Relaxed structures: Ca2Rh3Pt

Hydrostatic pressure was applied to Ca2Rh3Pt. The atoms and the lattice relaxed at each pressure.

Ca2Rh3Pt (R-3m), relaxed in PBEsol (VASP):
{"group": "R-3m", "cell": {"a": 5.271, "c": 13.065}, "sites": [["Ca", "6c", 0, 0, 0.3758], ["Pt", "3a", 0, 0, 0], ["Rh", "9d", 0, 0.5, 0.5]]}

Ca2Rh3Pt (R-3m), relaxed in r2SCAN-L (VASP):
{"group": "R-3m", "cell": {"a": 5.336, "c": 13.239}, "sites": [["Ca", "6c", 0, 0, 0.376], ["Pt", "3a", 0, 0, 0], ["Rh", "9d", 0, 0.5, 0.5]]}

Ca2Rh3Pt (R-3m), relaxed in optB88-vdW (SIESTA):
{"group": "R-3m", "cell": {"a": 5.337, "c": 13.24}, "sites": [["Ca", "6c", 0, 0, 0.376], ["Pt", "3a", 0, 0, 0], ["Rh", "9d", 0, 0.5, 0.5]]}

Ca2Rh3Pt (R-3m), at 2.5 GPa, relaxed in r2SCAN (VASP):
{"group": "R-3m", "cell": {"a": 5.282, "c": 13.099}, "sites": [["Ca", "6c", 0, 0, 0.3759], ["Pt", "3a", 0, 0, 0], ["Rh", "9d", 0, 0.5, 0.5]]}

Ca2Rh3Pt (R-3m), at 2.5 GPa, relaxed in PBEsol (VASP):
{"group": "R-3m", "cell": {"a": 5.242, "c": 12.994}, "sites": [["Ca", "6c", 0, 0, 0.3758], ["Pt", "3a", 0, 0, 0], ["Rh", "9d", 0, 0.5, 0.5]]}

Ca2Rh3Pt (R-3m), at 2.5 GPa, relaxed in r2SCAN-L (VASP):
{"group": "R-3m", "cell": {"a": 5.304, "c": 13.163}, "sites": [["Ca", "6c", 0, 0, 0.376], ["Pt", "3a", 0, 0, 0], ["Rh", "9d", 0, 0.5, 0.5]]}

Ca2Rh3Pt (R-3m), at 2.5 GPa, relaxed in optB88-vdW (SIESTA):
{"group": "R-3m", "cell": {"a": 5.305, "c": 13.166}, "sites": [["Ca", "6c", 0, 0, 0.3759], ["Pt", "3a", 0, 0, 0], ["Rh", "9d", 0, 0.5, 0.5]]}

Ca2Rh3Pt (R-3m), at 5 GPa, relaxed in r2SCAN (VASP):
{"group": "R-3m", "cell": {"a": 5.254, "c": 13.031}, "sites": [["Ca", "6c", 0, 0, 0.3759], ["Pt", "3a", 0, 0, 0], ["Rh", "9d", 0, 0.5, 0.5]]}

Ca2Rh3Pt (R-3m), at 5 GPa, relaxed in PBEsol (VASP):
{"group": "R-3m", "cell": {"a": 5.215, "c": 12.93}, "sites": [["Ca", "6c", 0, 0, 0.3758], ["Pt", "3a", 0, 0, 0], ["Rh", "9d", 0, 0.5, 0.5]]}

Ca2Rh3Pt (R-3m), at 5 GPa, relaxed in r2SCAN-L (VASP):
{"group": "R-3m", "cell": {"a": 5.274, "c": 13.093}, "sites": [["Ca", "6c", 0, 0, 0.376], ["Pt", "3a", 0, 0, 0], ["Rh", "9d", 0, 0.5, 0.5]]}

Ca2Rh3Pt (R-3m), at 5 GPa, relaxed in optB88-vdW (SIESTA):
{"group": "R-3m", "cell": {"a": 5.275, "c": 13.098}, "sites": [["Ca", "6c", 0, 0, 0.3759], ["Pt", "3a", 0, 0, 0], ["Rh", "9d", 0, 0.5, 0.5]]}

Ca2Rh3Pt (R-3m), at 7.5 GPa, relaxed in r2SCAN (VASP):
{"group": "R-3m", "cell": {"a": 5.228, "c": 12.968}, "sites": [["Ca", "6c", 0, 0, 0.3758], ["Pt", "3a", 0, 0, 0], ["Rh", "9d", 0, 0.5, 0.5]]}

Ca2Rh3Pt (R-3m), at 7.5 GPa, relaxed in PBEsol (VASP):
{"group": "R-3m", "cell": {"a": 5.19, "c": 12.87}, "sites": [["Ca", "6c", 0, 0, 0.3758], ["Pt", "3a", 0, 0, 0], ["Rh", "9d", 0, 0.5, 0.5]]}

Ca2Rh3Pt (R-3m), at 7.5 GPa, relaxed in r2SCAN-L (VASP):
{"group": "R-3m", "cell": {"a": 5.246, "c": 13.027}, "sites": [["Ca", "6c", 0, 0, 0.376], ["Pt", "3a", 0, 0, 0], ["Rh", "9d", 0, 0.5, 0.5]]}

Ca2Rh3Pt (R-3m), at 7.5 GPa, relaxed in optB88-vdW (SIESTA):
{"group": "R-3m", "cell": {"a": 5.25, "c": 13.028}, "sites": [["Ca", "6c", 0, 0, 0.3759], ["Pt", "3a", 0, 0, 0], ["Rh", "9d", 0, 0.5, 0.5]]}
